Computed properties of ZrScRu2Co4C2 (I4/mmm)

This crystal was built from ScRuCo2C (P4/mmm) by replacing 50% of the Sc by Zr in an ordered pattern.

Method
We optimised the atoms and lattice with plane-wave r2SCAN in our DFT code, keeping the symmetry. For comparison we relaxed it with the hybrid HSE06 (our DFT code) and PBEsol (our DFT code).

Computing times, on virtual CPUs of a shared AMD EPYC server
Method | k-points | One run
r2SCAN (our DFT code) | 8×8×8 | 2.1 min on 1 CPU
PBEsol (our DFT code) | 8×8×8 | 84 s on 1 CPU
MS0 (VASP) | 8×8×8 | not given
r2SCAN+rVV10 (our DFT code) | 8×8×8 | 68 s on 4 CPUs
HSE06 (our DFT code) | 8×8×8 | 72 s on 16 CPUs
HISS (our DFT code) | 8×8×8 | 69 s on 16 CPUs
PBEsol+DMFT (w2dynamics) | 8×8×8 | not given
One run is the wall time to compute the 10-atom cell from scratch, at fixed geometry with those k-points, plus any analysis of its bands, orbitals and charges, which differs between methods. DMFT's k-points and times are for primitive cells, which can have fewer atoms, and one run covers its bands and all the iterations of its loop.

r2SCAN tends to overstate a metal's moments. The formation energy's elemental references include diamond-cubic C. HSE06 tends to make a metal's bands too wide and its moments too large, so a GGA is often nearer to measurement. The density of states is a broadened average over interpolated bands, and can be 20% or more from the value at the Fermi level itself. The spins were started parallel, and another order may lie lower.

Properties
Formation energy (eV/atom): r2SCAN gives −0.240, HSE06 gives −0.251, PBEsol gives −0.333
Spin moment per atom (μB): r2SCAN gives 0.28, HSE06 gives 0.31, PBEsol gives 0.09
Volume per atom (Å³): r2SCAN gives 11.94, HSE06 gives 12.01, PBEsol gives 11.63
Bulk modulus (GPa): PBEsol gives 251
Density of states within 0.4 eV of E_F (states/eV per atom): r2SCAN gives 0.48, HSE06 gives 0.26, PBEsol gives 0.53

It has no band gap in r2SCAN. It has none in HSE06 or HISS either. The machine-learned potential MACE-MPA-0 disagrees on the bulk modulus, giving 182 GPa. Dynamical mean-field theory (PBEsol+DMFT in w2dynamics; U = 7.3 eV and J = 0.88 eV on Co d; U = 4.7 eV and J = 0.62 eV on Ru d) describes the paramagnet at 600 K. Such results depend on U and J. The paramagnet is a Fermi liquid. It has a mass enhancement of 1.6 and no large unscreened d moment.

Stability
At 0 K, r2SCAN finds no imaginary vibration at the zone centre. Its r2SCAN energy of mixing from ScRuCo2C and ZrRuCo2C in the P4/mmm structure is −6 meV/atom.

Structure
The crystal is tetragonal (I4/mmm). Its primitive cell in extended XYZ format, in Å:
10
Lattice="3.8504 -3.8504 0 3.8504 3.8504 0 -3.8504 0 4.0282" pbc="T T T"
C 1.925 1.925 2.014
C 1.925 -1.925 2.014
Zr 0 0 0
Sc 3.85 0 0
Co 0 -1.925 2.014
Co 0 1.925 2.014
Co -1.925 0 2.014
Co 1.925 0 2.014
Ru 1.925 1.925 0
Ru 1.925 -1.925 0